Sc3CoCu2 (P-3m1)

Sc3CoCu2 was modelled from ScCo (Pm-3m) by replacing 66.7% of the Co by Cu in an ordered pattern.

Method
The geometry is from r2SCAN (our DFT code, 500 eV cutoff) under symmetry constraints. Values from the hybrid HSE06 (our DFT code), PBEsol (our DFT code) and the machine-learned potential PET-OMat-S follow a separate relaxation.

Computing times, on virtual CPUs of a shared AMD EPYC server
Method | k-points | One run
r2SCAN (our DFT code) | 11×11×8 | 52 s on 1 CPU
PBEsol (our DFT code) | 11×11×8 | 42 s on 1 CPU
TASK (VASP) | 11×11×8 | not given
MS2 (GPAW) | 11×11×8 | not given
HSE06 (our DFT code) | 10×10×8 | 57 s on 12 CPUs
PET-OMat-S | n/a | under 1 s on 1 CPU
One run is the wall time to compute the 6-atom cell from scratch, at fixed geometry with those k-points, plus any analysis of its bands, orbitals and charges, which differs between methods.

The properties listed below are for a state with no moment on Co. HSE06 tends to make a metal's bands too wide and its moments too large, so a GGA is often nearer to measurement. The density of states is a broadened average over interpolated bands, and can be 20% or more from the value at the Fermi level itself.

Structure
Trigonal, P-3m1 (No. 164), with a = 4.495 Å, c = 5.564 Å
Sc 1a (0, 0, 0), 2d (2/3, 1/3, 0.341)
Cu 2d (1/3, 2/3, 0.176)
Co 1b (0, 0, 1/2)

Properties
Property | r2SCAN | HSE06 | PBEsol | PET-OMat-S
Volume per atom (Å³) | 16.23 | 16.49 | 15.82 | 16.48
Bulk modulus (GPa) | 105 | 100 | 109 | 98
Density of states within 0.4 eV of E_F (states/eV per atom) | 0.66 | 0.55 | 0.70 | n/a
Shear modulus (GPa) | 44 | 47 | 44 | 41
Debye temperature from elasticity (K) | 375 | 386 | 373 | 360

It has no band gap in r2SCAN. It has none in HSE06 either.

Stability
At 0 K, PBEsol finds no imaginary vibration at the zone centre. Its r2SCAN energy of mixing from ScCo and ScCu in the Pm-3m structure is +15 meV/atom.